Crystal record: Ni3AsS (Pmc21)

The starting structure is a calculated one from the Alexandria database (agm003720684).

How was it computed?
r2SCAN: meta-GGA DFT (our DFT code), gave the structure
HSE06: hybrid DFT (our DFT code), at the r2SCAN geometry
PBEsol: plane-wave DFT (our DFT code), relaxed for itself

Computing times, on virtual CPUs of a shared AMD EPYC server
Method | k-points | One run
r2SCAN (our DFT code) | 9×5×6 | 1.7 min on 1 CPU
r2SCAN (VASP) | 9×5×6 | not given
PBEsol (our DFT code) | 9×5×6 | 69 s on 1 CPU
MS-PBEl (VASP) | 9×5×6 | not given
r2SCAN (our DFT code, second run) | 9×5×6 | 73 s on 1 CPU
HSE06 (our DFT code) | 9×5×6 | 84 s on 8 CPUs
One run is the wall time to compute the 10-atom cell from scratch, at fixed geometry with those k-points, plus any analysis of its bands, orbitals and charges, which differs between methods.

The properties listed below are for a state with no moment on Ni. The formation energy's elemental references include the S8 molecule. HSE06 tends to make a metal's bands too wide and its moments too large, so a GGA is often nearer to measurement. The density of states is a broadened average over interpolated bands, and can be 20% or more from the value at the Fermi level itself. The k-mesh alone can make changes of about 3% in the density of states, so its trend here is hardly resolved.

What does the calculation predict?
Property | Method and value
Formation energy (eV/atom) | r2SCAN gives −0.332, PBEsol gives −0.361
Volume per atom (Å³) | r2SCAN gives 13.77, PBEsol gives 13.47
Bulk modulus (GPa) | PBEsol gives 143
Density of states at E_F (states/eV per atom) | r2SCAN gives 0.70, HSE06 gives 0.52, PBEsol gives 0.70
Shear modulus (GPa) | PBEsol gives 24
Debye temperature from elasticity (K) | PBEsol gives 261

It has no band gap in r2SCAN, and the states at the Fermi level are mainly Ni d. It has none in HSE06 either.

What is known of its stability?
At 0 K, PBEsol finds no imaginary vibration at the zone centre, though the machine-learned potential PET-OMat-S finds almost no stiffness against one strain.

Where are the atoms?
The crystal is orthorhombic (Pmc21). Its primitive cell in POSCAR format:
Ni3AsS
1.0
3.6372 0 0
0 6.4781 0
0 0 5.8429
S Ni As
2 6 2
Direct
0 0.3642 0.2224
0 0.6358 0.7224
0 0.0871 0.9995
0 0.9129 0.4995
0 0.3188 0.5946
0 0.6812 0.0946
0.5 0.1946 0.3273
0.5 0.8054 0.8273
0.5 0.1473 0.734
0.5 0.8527 0.234